Relaxed structures: Sr2CuO3

In Sr2CuO3, every Sr atom was replaced by Ca, Ba or Pb. Each began in the structure of Sr2CuO3, and the atoms and the lattice relaxed within its symmetry.

Ca2CuO3 (Immm), relaxed in PBEsol (Quantum ESPRESSO):
{"group": "Immm", "cell": {"a": 3.228, "b": 3.78, "c": 12.007}, "sites": [["Ca", "4j", 0, 0.5, 0.3509], ["Cu", "2d", 0, 0.5, 0], ["O", "2a", 0, 0, 0], ["O", "4j", 0, 0.5, 0.1606]]}

Ba2CuO3 (Immm), relaxed in PBEsol (Quantum ESPRESSO):
{"group": "Immm", "cell": {"a": 3.783, "b": 4.098, "c": 12.955}, "sites": [["Ba", "4j", 0, 0.5, 0.3544], ["Cu", "2d", 0, 0.5, 0], ["O", "2a", 0, 0, 0], ["O", "4j", 0, 0.5, 0.1473]]}

Pb2CuO3 (Immm), unstable to distortion according to a learned potential, relaxed in PBEsol (Quantum ESPRESSO):
{"group": "Immm", "cell": {"a": 3.477, "b": 3.944, "c": 12.935}, "sites": [["Cu", "2d", 0, 0.5, 0], ["O", "2a", 0, 0, 0], ["O", "4j", 0, 0.5, 0.1475], ["Pb", "4j", 0, 0.5, 0.3519]]}

Ca2CuO3 (Immm), held on the lattice of Sr2CuO3, relaxed in PBEsol (Quantum ESPRESSO):
{"group": "Immm", "cell": {"a": 3.484, "b": 3.913, "c": 12.491}, "sites": [["Ca", "4j", 0, 0.5, 0.3517], ["Cu", "2d", 0, 0.5, 0], ["O", "2a", 0, 0, 0], ["O", "4j", 0, 0.5, 0.1582]]}
